Relaxed structures: InGaSeTe

One point defect at a time was put into a sheet of InGaSeTe: Ga-on-Te antisite; Se-on-Te antisite; Te-on-Se antisite. The perfect cell has 36 atoms. Its lattice was held, and the atoms relaxed.

A neutral Ga-on-Te antisite in a sheet of InGaSeTe, 36-atom cell, spin-polarized, relaxed in PBE (GPAW):
36
Lattice="12.3023 0 0 -6.1512 10.6541 0 0 0 18.1729" pbc="T T F"
Te 4.115 2.364 6.443
Te 8.188 2.364 6.443
Te -2.054 5.933 6.443
Te 2.054 5.933 6.443
Te -4.091 9.46 6.443
Te 4.091 9.46 6.443
Te 6.151 5.919 6.476
Te 0 9.47 6.491
Ga 0 2.368 7.261
Ga 2.121 3.592 7.734
Ga 10.182 3.592 7.734
Ga 6.151 10.573 7.734
Ga 4.087 0.008 7.765
Ga 8.216 0.008 7.765
Ga 6.151 3.546 7.763
Ga -4.096 7.106 7.763
Ga 0 7.087 7.765
Ga 4.096 7.106 7.763
In 4.091 0.006 10.412
In 8.211 0.006 10.412
In 6.151 3.541 10.412
In 2.097 3.579 10.408
In 10.205 3.579 10.408
In -4.092 7.108 10.412
In 0 7.091 10.412
In 4.092 7.108 10.412
In 6.151 10.6 10.408
Se 0 2.368 11.595
Se 0 9.47 11.644
Se 4.117 2.358 11.691
Se 8.185 2.358 11.691
Se -2.05 5.938 11.691
Se 2.05 5.938 11.691
Se 6.151 5.919 11.651
Se -4.085 9.461 11.691
Se 4.085 9.461 11.691

A neutral Se-on-Te antisite in a sheet of InGaSeTe, 36-atom cell, relaxed in PBE (GPAW):
36
Lattice="12.3023 0 0 -6.1512 10.6541 0 0 0 18.1729" pbc="T T F"
Te 4.067 2.366 6.489
Te 8.235 2.366 6.489
Te -2.032 5.891 6.489
Te 2.032 5.891 6.489
Te 6.151 5.919 6.463
Te -4.116 9.5 6.489
Te 0 9.47 6.471
Te 4.116 9.5 6.489
Se 0 2.368 6.688
Ga 0 0.082 7.791
Ga -1.979 3.51 7.791
Ga 1.979 3.51 7.791
Ga 6.151 3.553 7.759
Ga 0 7.108 7.773
Ga 4.102 7.102 7.759
Ga 8.2 7.102 7.759
Ga -2.045 10.651 7.773
Ga 2.045 10.651 7.773
In 0 0.021 10.438
In -2.032 3.541 10.438
In 2.032 3.541 10.438
In 6.151 3.552 10.406
In -4.101 7.103 10.406
In 0 7.108 10.417
In 4.101 7.103 10.406
In -2.046 10.651 10.417
In 2.046 10.651 10.417
Se 0 2.368 11.732
Se 4.104 2.369 11.669
Se 8.198 2.369 11.669
Se -2.053 5.921 11.669
Se 2.053 5.921 11.669
Se 6.151 5.919 11.663
Se -4.1 9.467 11.669
Se 0 9.47 11.684
Se 4.1 9.467 11.669

A neutral Te-on-Se antisite in a sheet of InGaSeTe, 36-atom cell, relaxed in PBE (GPAW):
36
Lattice="12.3023 0 0 -6.1512 10.6541 0 0 0 18.1729" pbc="T T F"
Te 0 2.368 6.522
Te 4.095 2.367 6.478
Te 8.207 2.367 6.478
Te -2.047 5.914 6.478
Te 2.047 5.914 6.478
Te 6.151 5.919 6.456
Te -4.103 9.476 6.478
Te 0 9.47 6.482
Te 4.103 9.476 6.478
Ga 4.099 0.001 7.773
Ga 8.203 0.001 7.773
Ga 2.061 3.558 7.793
Ga 6.151 3.555 7.757
Ga 10.241 3.558 7.793
Ga 0 7.101 7.773
Ga 4.104 7.101 7.757
Ga 8.198 7.101 7.757
Ga 6.151 10.642 7.793
In 4.101 0 10.417
In 8.201 0 10.417
In 2.095 3.577 10.438
In 6.151 3.556 10.399
In 10.207 3.577 10.438
In 0 7.103 10.417
In 4.104 7.101 10.399
In 8.198 7.101 10.399
In 6.151 10.603 10.438
Se 4.133 2.366 11.679
Se 8.17 2.366 11.679
Se -2.065 5.947 11.679
Se 2.065 5.947 11.679
Se 6.151 5.919 11.662
Se -4.084 9.443 11.679
Se 4.084 9.443 11.679
Se 0 9.47 11.673
Te 0 2.368 11.938
